Relaxed structures from a DFT study of interstitial Mg in C (Fd-3m)

They can include metastable forms and reference structures, such as a clean host or a free molecule. Learned potentials proposed many of the starting structures, and made any amorphous part.

A periodic cell (C280Mg, charge -1, net moment 1 μB), relaxed in r2SCAN with forces of up to 0.10 eV/Å left:
281
Lattice="0 -7.1195 10.6792 -7.1195 -10.6792 0 10.6792 0 -7.1195" pbc="T T T"
C 3.994 -10.224 -6.673
C 9.34 -1.34 -6.674
C 3.101 -9.329 -5.786
C 4.893 -7.556 -5.785
C 6.675 -5.784 -5.784
C 8.454 -4.006 -5.782
C 8.444 -0.464 -5.793
C 2.191 -10.209 -4.911
C 3.999 -8.442 -4.895
C 5.785 -6.67 -4.894
C 7.565 -4.896 -4.893
C 5.784 -3.126 -4.892
C 9.345 -3.117 -4.894
C 7.559 -1.357 -4.895
C 3.094 -11.107 -4.013
C 1.291 -9.295 -4.032
C 4.886 -9.334 -4.01
C 6.673 -7.561 -4.006
C 3.121 -7.542 -4.003
C 4.9 -5.779 -4.001
C 6.677 -4.008 -4.002
C 4.883 -2.25 -3.995
C 8.453 -2.232 -4.007
C 6.652 -0.497 -3.995
C 2.218 -12.008 -3.125
C 0.419 -10.219 -3.137
C 3.988 -10.22 -3.124
C 5.782 -8.451 -3.118
C 2.215 -8.431 -3.118
C 4.011 -6.667 -3.11
C 7.565 -6.674 -3.116
C 2.238 -4.871 -3.099
C 5.789 -4.896 -3.111
C 4.005 -3.122 -3.104
C 7.568 -3.121 -3.112
C 5.778 -1.366 -3.097
C 0.504 -6.59 -3.003
C 3.116 -12.901 -2.235
C -2.227 -11.149 -2.2
C 1.327 -11.115 -2.244
C 4.878 -11.112 -2.241
C -0.439 -9.34 -2.206
C 3.103 -9.333 -2.238
C 4.896 -7.561 -2.227
C 1.359 -7.539 -2.186
C 3.122 -5.777 -2.216
C 6.677 -5.786 -2.225
C -0.434 -5.735 -2.173
C 1.337 -3.988 -2.21
C 4.897 -4.009 -2.218
C 8.459 -4.008 -2.227
C 3.113 -2.226 -2.216
C 6.674 -2.239 -2.219
C 5.777 -10.238 -1.35
C 2.233 -13.792 -1.346
C 0.444 -12.009 -1.346
C 4.005 -12.014 -1.347
C -1.334 -10.232 -1.331
C 2.219 -10.229 -1.348
C -3.114 -8.45 -1.331
C 4.001 -8.456 -1.346
C 7.565 -8.453 -1.339
C 0.456 -8.447 -1.322
C -1.33 -6.662 -1.318
C 2.241 -6.669 -1.316
C 5.788 -6.677 -1.337
C 0.443 -4.866 -1.306
C 4.009 -4.895 -1.33
C 7.57 -4.898 -1.337
C 2.225 -3.107 -1.325
C 5.788 -3.123 -1.329
C 4.004 -1.345 -1.32
C 3.129 -14.685 -0.459
C 1.341 -12.901 -0.461
C 4.904 -12.909 -0.456
C -0.444 -11.113 -0.457
C 3.113 -11.125 -0.46
C 4.891 -9.357 -0.468
C 6.674 -7.57 -0.451
C -4.009 -11.121 -0.442
C -2.228 -9.338 -0.446
C 1.338 -9.34 -0.446
C -4.008 -7.561 -0.445
C -0.444 -7.559 -0.437
C 3.121 -7.567 -0.447
C -2.226 -5.78 -0.438
C 1.331 -5.777 -0.441
C 4.897 -5.791 -0.448
C 8.46 -5.785 -0.449
C -0.449 -3.988 -0.433
C 3.114 -4.006 -0.442
C 6.681 -4.009 -0.448
C 1.33 -2.216 -0.441
C 4.898 -2.228 -0.44
C 0.457 -13.788 0.426
C 4.012 -13.793 0.435
C -1.329 -11.991 0.424
C 2.228 -12.012 0.432
C 5.787 -12.018 0.435
C -3.119 -10.221 0.438
C 0.447 -10.228 0.438
C 4.003 -10.242 0.43
C 2.227 -8.457 0.442
C 5.779 -8.484 0.415
C -4.9 -8.448 0.444
C -1.338 -8.45 0.444
C -3.116 -6.672 0.447
C 0.442 -6.673 0.448
C 4.006 -6.695 0.43
C 7.563 -6.674 0.444
C 2.208 -4.898 0.434
C 5.793 -4.905 0.44
C 9.363 -4.889 0.427
C 0.435 -3.106 0.447
C 4.007 -3.117 0.449
C 2.219 -1.327 0.444
C -1.336 -4.891 0.451
C 1.366 -14.685 1.304
C -4.008 -12.898 1.326
C -0.432 -12.865 1.295
C 3.122 -12.9 1.324
C -5.794 -11.115 1.334
C -2.228 -11.101 1.315
C 1.339 -11.114 1.323
C 4.895 -11.133 1.322
C 3.112 -9.355 1.323
C 6.67 -9.365 1.313
C -4.011 -9.336 1.332
C -0.449 -9.341 1.33
C -2.228 -7.562 1.335
C 1.326 -7.571 1.331
C 4.898 -7.612 1.292
C 8.447 -7.566 1.334
C -0.447 -5.784 1.338
C 3.083 -5.806 1.299
C 6.672 -5.79 1.338
C 10.232 -5.781 1.335
C 1.32 -4 1.321
C 4.906 -4.019 1.317
C -0.449 -2.221 1.335
C 4.001 -15.568 2.225
C 2.238 -13.78 2.215
C -1.273 -13.734 2.175
C -6.688 -12.002 2.221
C -3.114 -11.982 2.194
C 0.457 -11.988 2.212
C 4.008 -12.013 2.216
C 5.781 -10.25 2.211
C -4.903 -10.224 2.222
C -1.338 -10.227 2.219
C 2.225 -10.235 2.215
C -3.118 -8.451 2.224
C 0.437 -8.46 2.221
C 3.996 -8.481 2.209
C 7.558 -8.489 2.2
C -1.336 -6.675 2.225
C 2.208 -6.694 2.218
C 5.766 -6.744 2.182
C 9.331 -6.669 2.234
C 3.957 -4.97 2.166
C 0.445 -4.895 2.223
C 7.594 -4.87 2.206
C 2.202 -3.113 2.197
C -0.242 -14.538 3.005
C 4.776 -6.026 2.995
C 1.307 -16.452 3.13
C 3.112 -14.673 3.114
C -5.795 -12.895 3.107
C -2.241 -12.854 3.085
C 4.895 -12.901 3.112
C 1.375 -12.845 3.11
C -4.012 -11.11 3.106
C -0.45 -11.119 3.111
C 3.124 -11.115 3.108
C 6.672 -11.13 3.112
C 1.318 -9.358 3.111
C 4.887 -9.371 3.101
C 8.451 -9.351 3.112
C -2.228 -9.34 3.112
C -0.447 -7.566 3.113
C 3.068 -7.62 3.111
C 6.664 -7.634 3.065
C -2.224 -5.785 3.115
C 1.336 -5.79 3.112
C -0.442 -4.006 3.113
C 3.078 -3.986 3.088
Mg -1.928 -15.023 3.601
C -3.224 -13.666 3.911
C 2.213 -15.551 4.021
C 4.007 -13.783 4.006
C 0.51 -13.714 3.982
C -4.917 -11.99 4
C -1.341 -12.002 4.008
C 2.249 -11.981 4
C 5.785 -12.015 4.004
C -3.119 -10.227 4.001
C 0.435 -10.236 4.002
C 4.002 -10.244 3.998
C 7.563 -10.243 4.003
C -1.336 -8.454 4.003
C 2.195 -8.488 4
C 5.765 -8.506 3.99
C 3.958 -6.762 3.98
C 7.532 -6.755 3.969
C 0.445 -6.678 4.003
C -1.331 -4.896 4.003
C 2.234 -4.894 4.002
C 0.447 -3.113 3.999
C 6.447 -6.184 4.749
C 1.394 -14.574 4.909
C -4.015 -12.884 4.876
C -0.44 -12.875 4.914
C 3.141 -12.868 4.899
C -2.228 -11.115 4.895
C 1.334 -11.116 4.898
C 4.899 -11.123 4.895
C 3.085 -9.379 4.896
C 6.669 -9.365 4.892
C -4.008 -9.341 4.889
C -0.447 -9.342 4.895
C 4.815 -7.678 4.897
C -2.224 -7.564 4.891
C 1.332 -7.572 4.893
C -0.441 -5.786 4.891
C 3.139 -5.798 4.887
C 1.346 -4.007 4.889
C -0.712 -15.584 5.098
C -1.862 -14.91 5.442
C -4.878 -13.798 5.772
C 2.269 -13.732 5.793
C -3.114 -12.007 5.783
C 0.452 -11.991 5.796
C 4.02 -11.999 5.789
C -1.337 -10.226 5.787
C 2.213 -10.243 5.79
C 0.442 -8.453 5.788
C 3.958 -8.518 5.789
C 5.69 -6.851 5.793
C -1.333 -6.675 5.782
C 2.231 -6.68 5.785
C 0.455 -4.894 5.776
C -3.071 -15.633 5.873
C 0.485 -15.299 5.857
C -1.271 -13.702 5.96
C -2.229 -16.553 6.739
C -3.985 -14.69 6.683
C -2.224 -12.856 6.721
C 1.36 -12.86 6.703
C -4.007 -11.126 6.663
C -0.445 -11.106 6.686
C 3.12 -11.118 6.684
C -2.228 -9.342 6.673
C 1.329 -9.344 6.681
C -0.446 -7.563 6.676
C 3.105 -7.587 6.683
C 1.34 -5.785 6.672
C -0.348 -14.529 6.854
C -3.119 -17.399 7.605
C -4.889 -15.576 7.568
C -1.3 -15.569 7.617
C -3.108 -13.785 7.579
C -1.334 -11.977 7.599
C -3.119 -10.239 7.556
C 0.443 -10.224 7.574
C -1.338 -8.45 7.565
C 2.217 -8.459 7.572
C 0.445 -6.673 7.566
C -4.006 -16.471 8.465
C -5.783 -14.683 8.452
C -2.219 -14.679 8.47
C -4.005 -12.904 8.458
C -2.226 -11.108 8.466
C -0.449 -9.336 8.46
C 1.33 -7.562 8.459
C -4.9 -17.351 9.35
C -4.896 -13.791 9.344
C -3.115 -12.011 9.348
C 0.439 -8.447 9.349
C -1.339 -10.226 9.352
C -5.792 -16.458 10.235
C -0.454 -7.558 10.238

A periodic cell (C280Mg, charge +2), relaxed in r2SCAN:
281
Lattice="0 -7.1195 10.6792 -7.1195 -10.6792 0 10.6792 0 -7.1195" pbc="T T T"
C 4.03 -10.238 -6.649
C 9.349 -1.36 -6.65
C 3.127 -9.346 -5.765
C 4.897 -7.564 -5.784
C 6.675 -5.786 -5.786
C 8.455 -4.011 -5.782
C 8.457 -0.458 -5.765
C 2.227 -10.236 -4.884
C 4.01 -8.452 -4.888
C 5.784 -6.674 -4.898
C 7.564 -4.897 -4.896
C 5.783 -3.115 -4.897
C 9.346 -3.122 -4.891
C 7.563 -1.34 -4.887
C 3.117 -11.123 -4.002
C 1.334 -9.343 -3.999
C 4.896 -9.345 -4.003
C 3.113 -7.563 -4.003
C 6.673 -7.567 -4.011
C 4.891 -5.785 -4.011
C 6.673 -4.005 -4.01
C 4.896 -2.226 -4.005
C 8.455 -2.225 -4.005
C 6.673 -0.445 -4
C 2.225 -12.008 -3.119
C 0.443 -10.232 -3.113
C 4.005 -10.233 -3.114
C 2.223 -8.453 -3.113
C 5.783 -8.457 -3.12
C 0.444 -6.674 -3.111
C 3.998 -6.674 -3.121
C 7.562 -6.678 -3.127
C 2.225 -4.895 -3.115
C 5.778 -4.894 -3.125
C 4.006 -3.116 -3.117
C 7.563 -3.11 -3.123
C 5.784 -1.335 -3.114
C 3.118 -12.891 -2.238
C -2.223 -11.124 -2.224
C 1.334 -11.119 -2.228
C 4.895 -11.124 -2.227
C -0.446 -9.343 -2.223
C 3.112 -9.344 -2.226
C 1.333 -7.564 -2.224
C 4.881 -7.568 -2.238
C -0.444 -5.785 -2.222
C 3.109 -5.786 -2.228
C 6.661 -5.787 -2.247
C 1.338 -4.01 -2.224
C 4.893 -4.006 -2.229
C 8.457 -3.993 -2.245
C 3.121 -2.229 -2.225
C 6.675 -2.223 -2.227
C 2.229 -13.769 -1.36
C 7.562 -8.479 -1.36
C 5.76 -6.678 -1.36
C 7.551 -4.882 -1.376
C 0.443 -12.005 -1.341
C 4.007 -12.009 -1.338
C -1.335 -10.232 -1.335
C 2.223 -10.231 -1.337
C 5.783 -10.24 -1.338
C -3.111 -8.453 -1.333
C 0.444 -8.454 -1.334
C 3.997 -8.457 -1.338
C -1.334 -6.675 -1.333
C 2.222 -6.676 -1.336
C 0.447 -4.899 -1.333
C 3.997 -4.895 -1.343
C 2.231 -3.122 -1.336
C 5.782 -3.113 -1.338
C 4.008 -1.336 -1.335
C 8.454 -5.784 -0.584
C 3.169 -14.629 -0.499
C 1.336 -12.883 -0.458
C 6.621 -7.618 -0.499
C 4.874 -5.787 -0.459
C 4.908 -12.891 -0.448
C -3.998 -11.126 -0.443
C -0.447 -11.119 -0.447
C 3.114 -11.121 -0.449
C 4.882 -9.356 -0.449
C -2.223 -9.343 -0.444
C 1.332 -9.343 -0.446
C -3.999 -7.563 -0.443
C -0.445 -7.564 -0.445
C 3.108 -7.567 -0.448
C -2.223 -5.786 -0.444
C 1.334 -5.787 -0.445
C -0.442 -4.012 -0.442
C 3.113 -4.007 -0.446
C 6.672 -4.002 -0.449
C 1.349 -2.239 -0.441
C 4.894 -2.223 -0.445
C 7.453 -6.786 0.334
C 9.456 -4.782 0.333
C 0.432 -13.754 0.431
C 4.03 -13.769 0.441
C -1.341 -12.005 0.443
C 2.227 -12.003 0.442
C 5.791 -12.01 0.445
C -3.112 -10.233 0.445
C 0.443 -10.231 0.444
C 3.998 -10.238 0.444
C -1.334 -8.454 0.444
C 2.221 -8.456 0.444
C 5.76 -8.479 0.441
C -3.112 -6.674 0.445
C 0.445 -6.676 0.444
C 3.993 -6.679 0.441
C -1.333 -4.899 0.446
C 2.224 -4.897 0.444
C 5.745 -4.882 0.431
C 0.449 -3.123 0.448
C 3.998 -3.11 0.443
C 2.231 -1.337 0.447
C -4.885 -8.453 0.451
C 1.335 -14.546 1.334
C -4.006 -12.902 1.336
C -0.458 -12.883 1.336
C 3.127 -12.884 1.333
C -5.771 -11.127 1.348
C -2.227 -11.119 1.335
C 1.333 -11.118 1.334
C 4.894 -11.124 1.334
C 6.662 -9.364 1.333
C -3.999 -9.344 1.337
C -0.445 -9.343 1.333
C 3.108 -9.347 1.334
C 8.454 -7.702 1.336
C -2.223 -7.565 1.333
C 1.333 -7.565 1.333
C 4.873 -7.578 1.333
C -0.444 -5.787 1.334
C 3.11 -5.786 1.333
C 6.537 -5.785 1.335
Mg 8.456 -5.785 1.334
C 10.373 -5.784 1.335
C 1.337 -4.008 1.335
C 4.875 -3.993 1.336
C -0.441 -2.239 1.347
C 4.045 -15.561 2.238
C -1.359 -13.77 2.228
C 2.237 -13.754 2.237
C -6.671 -12.016 2.23
C -3.119 -12.009 2.224
C 0.442 -12.002 2.227
C 4.009 -12.006 2.226
C -4.888 -10.234 2.231
C -1.335 -10.232 2.223
C 2.223 -10.233 2.225
C 5.78 -10.242 2.227
C -3.113 -8.455 2.223
C 0.445 -8.455 2.223
C 3.995 -8.461 2.226
C 7.552 -8.495 2.238
C -1.333 -6.676 2.221
C 2.224 -6.677 2.223
C 5.745 -6.688 2.238
C 0.447 -4.898 2.222
C 3.995 -4.893 2.226
C 2.224 -3.115 2.224
C 0.334 -15.463 2.336
C 9.456 -6.786 2.338
C 3.117 -14.681 3.117
C -5.782 -12.904 3.114
C -2.237 -12.891 3.118
C 1.332 -12.882 3.127
C 4.897 -12.902 3.114
C -4.004 -11.124 3.115
C -0.447 -11.118 3.117
C 3.115 -11.119 3.116
C 6.674 -11.129 3.116
C 8.457 -9.366 3.128
C -2.224 -9.346 3.109
C 1.334 -9.343 3.114
C 4.892 -9.346 3.115
C -0.443 -7.566 3.109
C 3.11 -7.566 3.116
C 6.672 -7.567 3.118
C -2.224 -5.786 3.109
C 1.338 -5.786 3.11
C 4.875 -5.783 3.127
C -0.441 -4.006 3.111
C 3.112 -4.003 3.114
C -0.498 -14.63 3.168
C 1.335 -16.465 3.253
C -1.359 -15.57 4.029
C 2.237 -15.561 4.044
C -3.119 -13.792 4.006
C 0.442 -13.769 4.03
C 4.006 -13.791 4.006
C -4.894 -12.014 4.005
C -1.336 -12.009 4.006
C 2.226 -12.004 4.011
C 5.784 -12.015 4.006
C -3.113 -10.239 3.999
C 0.446 -10.231 4.005
C 4.004 -10.233 4.006
C 7.564 -10.244 4.011
C -1.333 -8.461 3.995
C 2.224 -8.456 4.005
C 5.782 -8.457 4.007
C 0.452 -6.677 3.995
C 3.998 -6.677 4.01
C 7.552 -6.687 4.045
C -1.332 -4.894 3.993
C 2.23 -4.895 3.999
C 0.449 -3.113 3.999
C -0.458 -16.461 4.916
C -2.236 -14.68 4.908
C 1.332 -14.67 4.916
C -4.003 -12.902 4.894
C -0.448 -12.891 4.908
C 3.114 -12.9 4.896
C -2.225 -11.126 4.893
C 1.335 -11.118 4.898
C 4.894 -11.124 4.894
C -4.008 -9.357 4.882
C -0.445 -9.345 4.893
C 3.115 -9.343 4.895
C 6.675 -9.347 4.896
C -2.226 -7.577 4.873
C 1.337 -7.564 4.893
C 4.893 -7.564 4.897
C -0.432 -5.783 4.874
C 3.115 -5.784 4.895
C 1.348 -4.002 4.882
C -1.322 -6.687 5.745
C -3.118 -15.573 5.791
C 0.441 -15.57 5.797
C -4.888 -13.791 5.782
C -1.337 -13.791 5.792
C 2.225 -13.787 5.793
C -3.113 -12.015 5.785
C 0.446 -12.008 5.792
C 4.004 -12.013 5.783
C -1.332 -10.241 5.779
C 2.226 -10.233 5.786
C 0.448 -8.456 5.783
C 4.006 -8.456 5.785
C 2.233 -6.676 5.78
C 5.778 -6.675 5.795
C 0.47 -4.891 5.76
C -2.227 -16.463 6.681
C -4.001 -14.68 6.676
C -0.447 -14.681 6.682
C -2.225 -12.903 6.678
C 1.334 -12.901 6.68
C -4.003 -11.127 6.673
C -0.444 -11.126 6.677
C 3.115 -11.124 6.674
C -2.226 -9.364 6.662
C 1.339 -9.346 6.676
C -0.442 -7.567 6.673
C 3.12 -7.566 6.675
C 1.355 -5.782 6.663
C -3.113 -17.354 7.567
C -4.883 -15.571 7.563
C -1.335 -15.573 7.569
C -3.111 -13.793 7.567
C -1.333 -12.016 7.567
C -3.115 -10.245 7.563
C 0.453 -10.242 7.565
C -1.321 -8.494 7.553
C 2.235 -8.461 7.564
C 0.486 -6.687 7.553
C -3.998 -16.463 8.457
C -5.763 -14.671 8.453
C -2.223 -14.683 8.457
C -3.999 -12.901 8.456
C -2.223 -11.13 8.456
C -0.431 -9.365 8.457
C 1.357 -7.577 8.457
C -4.882 -17.357 9.348
C -4.885 -13.788 9.346
C -3.112 -12.016 9.346
C -1.33 -10.246 9.349
C 0.471 -8.48 9.349
C -5.763 -16.466 10.248
C -0.39 -7.618 10.289

A periodic cell (C280Mg), relaxed in r2SCAN:
281
Lattice="0 -7.1195 10.6792 -7.1195 -10.6792 0 10.6792 0 -7.1195" pbc="T T T"
C 4.026 -10.231 -6.658
C 9.346 -1.346 -6.663
C 3.121 -9.343 -5.777
C 4.902 -7.561 -5.778
C 6.676 -5.783 -5.784
C 8.454 -4.008 -5.781
C 8.454 -0.451 -5.777
C 2.225 -10.235 -4.893
C 4.006 -8.454 -4.894
C 5.781 -6.674 -4.899
C 7.563 -4.897 -4.894
C 5.783 -3.112 -4.894
C 9.343 -3.122 -4.889
C 7.564 -1.34 -4.89
C 3.113 -11.128 -4.007
C 4.891 -9.35 -4.011
C 1.33 -9.346 -4.006
C 3.104 -7.565 -4.011
C 6.668 -7.573 -4.018
C 4.874 -5.783 -4.022
C 6.667 -4.007 -4.008
C 4.893 -2.223 -4.002
C 8.453 -2.232 -4
C 6.673 -0.448 -4.002
C 2.225 -12.016 -3.116
C 0.443 -10.237 -3.115
C 4.001 -10.238 -3.121
C 2.217 -8.457 -3.12
C 5.775 -8.465 -3.13
C 0.443 -6.673 -3.115
C 3.985 -6.679 -3.131
C 7.549 -6.691 -3.139
C 2.22 -4.892 -3.116
C 5.752 -4.901 -3.145
C 4.001 -3.112 -3.113
C 7.565 -3.126 -3.109
C 5.786 -1.339 -3.111
C 4.861 -7.578 -2.251
C 6.618 -5.79 -2.279
C 3.115 -12.903 -2.228
C -2.222 -11.126 -2.224
C 1.333 -11.127 -2.228
C 4.89 -11.13 -2.234
C 3.103 -9.351 -2.233
C -0.445 -9.345 -2.225
C 1.329 -7.566 -2.228
C -0.444 -5.783 -2.224
C 3.103 -5.787 -2.233
C 1.334 -4.004 -2.225
C 4.887 -4.009 -2.231
C 8.451 -4.025 -2.216
C 3.114 -2.222 -2.223
C 6.676 -2.233 -2.223
C 7.542 -8.505 -1.379
C 5.73 -6.699 -1.379
C 7.511 -4.943 -1.389
C 2.236 -13.792 -1.334
C 0.448 -12.017 -1.338
C 4.011 -12.009 -1.339
C -1.332 -10.237 -1.335
C 2.219 -10.238 -1.34
C 5.776 -10.249 -1.346
C -3.105 -8.451 -1.331
C 0.443 -8.455 -1.336
C 3.983 -8.467 -1.346
C -1.331 -6.673 -1.333
C 2.216 -6.677 -1.339
C 0.445 -4.895 -1.335
C 3.992 -4.9 -1.344
C 2.225 -3.115 -1.336
C 5.789 -3.126 -1.332
C 4.009 -1.338 -1.334
C 8.213 -6.024 -0.712
C 1.345 -12.898 -0.451
C 4.859 -9.377 -0.454
C 6.561 -7.676 -0.515
C 3.1 -7.571 -0.451
C 4.868 -5.798 -0.464
C 3.206 -14.593 -0.449
C 4.942 -12.859 -0.445
C -3.996 -11.126 -0.444
C -0.442 -11.127 -0.447
C 3.109 -11.127 -0.449
C -2.219 -9.346 -0.445
C 1.331 -9.347 -0.448
C -3.987 -7.557 -0.437
C -0.445 -7.565 -0.445
C -2.218 -5.782 -0.442
C 1.331 -5.786 -0.446
C -0.444 -4.006 -0.444
C 3.11 -4.008 -0.449
C 6.685 -4.027 -0.446
C 1.339 -2.227 -0.446
C 4.898 -2.233 -0.447
C 7.396 -6.84 0.25
C 0.472 -13.78 0.442
C 4.083 -13.717 0.434
C -1.33 -12.021 0.44
C 2.232 -12.004 0.448
C 5.812 -11.989 0.444
C -3.107 -10.238 0.445
C 0.445 -10.235 0.443
C 3.988 -10.247 0.441
C -1.332 -8.456 0.444
C 2.216 -8.458 0.443
C 5.726 -8.51 0.428
C -3.106 -6.672 0.449
C 0.443 -6.676 0.445
C 3.987 -6.684 0.438
C -1.332 -4.895 0.448
C 2.22 -4.897 0.444
C 5.755 -4.9 0.432
C 0.445 -3.117 0.446
C 4 -3.118 0.441
C 2.228 -1.337 0.444
C -4.867 -8.451 0.465
C 2.565 -15.234 0.63
Mg 8.503 -5.737 1.049
C -4.006 -12.908 1.331
C -0.436 -12.903 1.334
C 3.151 -12.857 1.346
C -5.778 -11.128 1.34
C -2.22 -11.134 1.327
C 1.336 -11.119 1.336
C 4.902 -11.114 1.337
C 6.656 -9.362 1.327
C -3.991 -9.347 1.341
C -0.444 -9.347 1.332
C 3.104 -9.348 1.334
C 8.427 -7.67 1.32
C -2.221 -7.566 1.335
C 1.331 -7.566 1.334
C 4.866 -7.586 1.326
C -0.445 -5.787 1.336
C 3.106 -5.788 1.333
C 6.565 -5.815 1.317
C 1.332 -4.008 1.335
C 4.883 -4.005 1.33
C -0.445 -2.233 1.342
C 1.446 -14.523 1.371
C 10.397 -5.672 1.374
C -1.339 -13.79 2.219
C -6.673 -12.019 2.226
C -3.115 -12.02 2.217
C 0.449 -12.005 2.232
C 4.021 -11.989 2.233
C -4.89 -10.24 2.225
C -1.335 -10.244 2.214
C 2.221 -10.229 2.229
C 5.783 -10.235 2.227
C -3.11 -8.463 2.221
C 0.444 -8.455 2.223
C 3.99 -8.46 2.226
C 7.548 -8.483 2.226
C -1.335 -6.678 2.224
C 2.218 -6.676 2.226
C 5.751 -6.693 2.224
C 0.442 -4.898 2.227
C 3.997 -4.897 2.222
C 2.223 -3.118 2.222
C 0.401 -15.518 2.301
C 4.091 -15.54 2.286
C 2.256 -13.71 2.284
C 9.403 -6.717 2.302
C -0.463 -14.66 3.138
C 3.14 -14.657 3.142
C -5.786 -12.91 3.113
C -2.225 -12.905 3.109
C 4.907 -12.891 3.121
C -4.005 -11.136 3.107
C -0.444 -11.121 3.114
C 3.118 -11.107 3.122
C 6.677 -11.122 3.118
C -2.222 -9.365 3.097
C 8.453 -9.355 3.121
C 1.331 -9.34 3.118
C 4.891 -9.34 3.116
C -0.448 -7.571 3.111
C 3.106 -7.564 3.118
C 6.668 -7.568 3.111
C -2.231 -5.792 3.11
C 1.329 -5.786 3.119
C 4.88 -5.787 3.118
C -0.448 -4.011 3.12
C 3.113 -4.007 3.112
C 1.336 -16.462 3.17
C 1.345 -12.859 3.151
C -1.345 -15.574 4.014
C 2.238 -15.559 4.024
C -3.113 -13.795 4
C 0.448 -13.774 4.019
C 4.016 -13.779 4.021
C -4.895 -12.022 4
C -1.333 -12.016 4.001
C 2.225 -11.985 4.026
C 5.789 -12.008 4.01
C -3.117 -10.253 3.988
C 0.445 -10.23 4.009
C 4.004 -10.224 4.01
C 7.566 -10.237 4.01
C -1.341 -8.485 3.975
C 5.782 -8.453 4.006
C 2.219 -8.449 4.011
C 0.435 -6.673 4.011
C 3.998 -6.673 4.008
C 7.557 -6.681 4.02
C -1.341 -4.903 4.009
C 2.225 -4.893 4.004
C 0.445 -3.117 4.005
C -2.229 -7.617 4.841
C -0.451 -16.463 4.902
C -2.228 -14.683 4.898
C 1.334 -14.674 4.902
C -3.998 -12.905 4.89
C -0.445 -12.897 4.901
C 3.112 -12.891 4.901
C -2.223 -11.131 4.886
C 1.336 -11.108 4.908
C 4.893 -11.117 4.896
C -4.016 -9.374 4.869
C -0.449 -9.345 4.892
C 3.112 -9.335 4.9
C 6.673 -9.344 4.896
C 1.329 -7.557 4.9
C 4.892 -7.562 4.897
C -0.463 -5.786 4.904
C 3.113 -5.782 4.897
C 1.341 -4.003 4.893
C -1.382 -6.724 5.732
C -3.114 -15.571 5.787
C 0.443 -15.572 5.787
C -4.881 -13.784 5.783
C -1.334 -13.792 5.787
C 2.221 -13.788 5.786
C -3.109 -12.015 5.78
C 0.444 -12.007 5.79
C 3.995 -12.008 5.781
C -1.335 -10.241 5.777
C 2.222 -10.221 5.794
C 0.437 -8.444 5.792
C 4.004 -8.45 5.789
C 2.226 -6.666 5.787
C 5.782 -6.675 5.789
C 0.451 -4.881 5.787
C -2.224 -16.462 6.677
C -3.994 -14.676 6.676
C -0.446 -14.682 6.676
C -2.22 -12.901 6.675
C 1.331 -12.9 6.676
C -3.993 -11.118 6.669
C -0.445 -11.121 6.676
C 3.11 -11.118 6.677
C -2.231 -9.361 6.657
C 1.331 -9.332 6.681
C 3.116 -7.557 6.678
C -0.463 -7.547 6.678
C 1.347 -5.768 6.673
C -3.111 -17.351 7.568
C -4.876 -15.558 7.57
C -1.333 -15.573 7.566
C -3.104 -13.787 7.566
C -1.332 -12.012 7.565
C -3.112 -10.237 7.558
C 0.447 -10.233 7.566
C -1.334 -8.477 7.554
C 2.226 -8.446 7.569
C 0.464 -6.643 7.566
C -3.994 -16.457 8.459
C -2.219 -14.681 8.456
C -5.734 -14.645 8.466
C -3.985 -12.888 8.458
C -2.22 -11.122 8.454
C -0.44 -9.35 8.454
C 1.341 -7.551 8.458
C -3.104 -12.007 9.348
C -1.331 -10.237 9.346
C 0.455 -8.456 9.344
C -4.879 -17.347 9.354
C -4.865 -13.773 9.352
C -5.739 -16.453 10.272
C -0.419 -7.582 10.261
